Relaxed structures: Cu2ZnSiS2Se2

In Cu2ZnSiS2Se2, every Si atom was replaced by Ge or Sn. Each began in the structure of Cu2ZnSiS2Se2, and the atoms and the lattice relaxed within its symmetry.

Cu2ZnSiS2Se2 (Fmm2), relaxed in PBEsol (our DFT code):
{"group": "Fmm2", "cell": {"a": 7.496, "b": 7.614, "c": 10.691}, "sites": [["Cu", "8b", 0.25, 0.25, 0.001], ["S", "8d", 0.2336, 0, 0.6114], ["Se", "8c", 0, 0.2392, 0.8628], ["Si", "4a", 0, 0, 0.7324], ["Zn", "4a", 0, 0, 0.2303]]}

Cu2ZnSiS2Se2 (Fmm2), relaxed in r2SCAN+D3(BJ)-ATM (our DFT code):
{"group": "Fmm2", "cell": {"a": 7.503, "b": 7.625, "c": 10.744}, "sites": [["Cu", "8b", 0.25, 0.25, 0.0007], ["S", "8d", 0.2323, 0, 0.6129], ["Se", "8c", 0, 0.238, 0.8613], ["Si", "4a", 0, 0, 0.7324], ["Zn", "4a", 0, 0, 0.2307]]}

Cu2ZnSiS2Se2 (Fmm2), relaxed in LDA (CP2K):
{"group": "Fmm2", "cell": {"a": 7.437, "b": 7.55, "c": 10.637}, "sites": [["Cu", "8b", 0.25, 0.25, 0.0007], ["S", "8d", 0.2339, 0, 0.6117], ["Se", "8c", 0, 0.2396, 0.8628], ["Si", "4a", 0, 0, 0.7323], ["Zn", "4a", 0, 0, 0.2302]]}

Cu2ZnGeS2Se2 (Fmm2), relaxed in r2SCAN+D3(BJ)-ATM (our DFT code):
{"group": "Fmm2", "cell": {"a": 7.586, "b": 7.695, "c": 10.874}, "sites": [["Cu", "8b", 0.25, 0.25, 0.0005], ["Ge", "4a", 0, 0, 0.7344], ["S", "8d", 0.2406, 0, 0.609], ["Se", "8c", 0, 0.247, 0.8653], ["Zn", "4a", 0, 0, 0.2291]]}

Cu2ZnGeS2Se2 (Fmm2), relaxed in LDA (CP2K):
{"group": "Fmm2", "cell": {"a": 7.519, "b": 7.613, "c": 10.757}, "sites": [["Cu", "8b", 0.25, 0.25, 0.0004], ["Ge", "4a", 0, 0, 0.7344], ["S", "8d", 0.2418, 0, 0.608], ["Se", "8c", 0, 0.2479, 0.8666], ["Zn", "4a", 0, 0, 0.2288]]}

Cu2ZnSnS2Se2 (Fmm2), relaxed in r2SCAN+D3(BJ)-ATM (our DFT code):
{"group": "Fmm2", "cell": {"a": 7.759, "b": 7.847, "c": 11.104}, "sites": [["Cu", "8b", 0.25, 0.25, 0.0002], ["S", "8d", 0.2445, 0, 0.1036], ["Se", "8c", 0, 0.2384, 0.3709], ["Sn", "4a", 0, 0, 0.7352], ["Zn", "4a", 0, 0, 0.2284]]}

Cu2ZnSnS2Se2 (Fmm2), relaxed in LDA (CP2K):
{"group": "Fmm2", "cell": {"a": 7.683, "b": 7.751, "c": 10.99}, "sites": [["Cu", "8b", 0.25, 0.25, 0.4998], ["S", "8d", 0.2436, 0, 0.1025], ["Se", "8c", 0, 0.2377, 0.3723], ["Sn", "4a", 0, 0, 0.7355], ["Zn", "4a", 0, 0, 0.2282]]}

Cu2ZnGeS2Se2 (Fmm2), held on the lattice of Cu2ZnSiS2Se2, relaxed in r2SCAN (our DFT code):
{"group": "Fmm2", "cell": {"a": 7.535, "b": 7.654, "c": 10.79}, "sites": [["Cu", "8b", 0.25, 0.25, 0.0006], ["Ge", "4a", 0, 0, 0.7346], ["S", "8d", 0.2408, 0, 0.6088], ["Se", "8c", 0, 0.2474, 0.8654], ["Zn", "4a", 0, 0, 0.2288]]}

Cu2ZnGeS2Se2 (Fmm2), held on the lattice of Cu2ZnSiS2Se2, relaxed in PBEsol (our DFT code):
{"group": "Fmm2", "cell": {"a": 7.496, "b": 7.614, "c": 10.691}, "sites": [["Cu", "8b", 0.25, 0.25, 0.0008], ["Ge", "4a", 0, 0, 0.7348], ["S", "8d", 0.2424, 0, 0.6071], ["Se", "8c", 0, 0.2493, 0.867], ["Zn", "4a", 0, 0, 0.2282]]}

Cu2ZnGeS2Se2 (Fmm2), held on the lattice of Cu2ZnSiS2Se2, relaxed in r2SCAN+D3(BJ)-ATM (our DFT code):
{"group": "Fmm2", "cell": {"a": 7.503, "b": 7.625, "c": 10.743}, "sites": [["Cu", "8b", 0.25, 0.25, 0.0007], ["Ge", "4a", 0, 0, 0.7347], ["S", "8d", 0.2409, 0, 0.6087], ["Se", "8c", 0, 0.2477, 0.8655], ["Zn", "4a", 0, 0, 0.2286]]}

Cu2ZnGeS2Se2 (Fmm2), held on the lattice of Cu2ZnSiS2Se2, relaxed in LDA (CP2K):
{"group": "Fmm2", "cell": {"a": 7.437, "b": 7.55, "c": 10.637}, "sites": [["Cu", "8b", 0.25, 0.25, 0.0006], ["Ge", "4a", 0, 0, 0.7347], ["S", "8d", 0.2419, 0, 0.6078], ["Se", "8c", 0, 0.2485, 0.8665], ["Zn", "4a", 0, 0, 0.2284]]}
